Orthorhombic RuRh2Al3 from first principles

This crystal was modelled from IrRh2Al3 (Cmmm; itself made from RhAl by substitution) by replacing Ir by Ru.

The geometry is from PBE (VASP, 450 eV cutoff) under symmetry constraints.

Computing times, on virtual CPUs of a shared server
Method | k-points | One run
PBE (VASP) | 10×10×13 | 3.7 min on 1 CPU
One run is the wall time to compute the 6-atom cell from scratch, at fixed geometry with those k-points, plus any analysis of its bands, orbitals and charges, which differs between methods.

The plasma energy is the unscreened one, from the bands' slopes on the Fermi surface, which was sampled on a fine grid of its own, and not on the k-mesh. It is not the plasmon's energy, which is shifted by transitions between bands. Among metals that have been measured, Drude fits to optical data mostly come within 10% of such values for simple and noble metals. They are up to about 40% lower for transition metals and their compounds, and lower still for strongly correlated ones. The mean over directions is a root mean square. The product ρλ of resistivity and mean free path follows from the Fermi surface alone, which was sampled on a fine grid of its own, and not on the k-mesh. It assumes one mean free path λ for all electrons, and gives neither ρ nor λ by itself. The smaller it is, the less resistivity a thin film's or wire's surfaces add. As a guide to real films it is rough: among metals that have been measured, fits to resistivity against thickness match it for some, and are larger for most, at times tenfold. The mean over directions is a harmonic one.

data_RuRh2Al3
_symmetry_space_group_name_H-M 'Cmmm'
_symmetry_Int_Tables_number 65
_cell_length_a 4.232
_cell_length_b 12.705
_cell_length_c 3.008
_cell_angle_alpha 90
_cell_angle_beta 90
_cell_angle_gamma 90
loop_
_atom_site_label
_atom_site_fract_x
_atom_site_fract_y
_atom_site_fract_z
Al1 0 0.1636 0
Al2 0 0.5 0
Rh1 0 0.331 0.5
Ru1 0 0 0.5

Property | PBE
Formation energy (eV/atom) | −0.981
Volume per atom (Å³) | 13.48
Drude plasma energy (mean over directions), in eV | 5.12
Resistivity times mean free path, ρλ (mean over directions), in 10⁻¹⁶ Ω m² | 15.4

It has no band gap in PBE, and the states at the Fermi level are mainly Rh d and Ru d.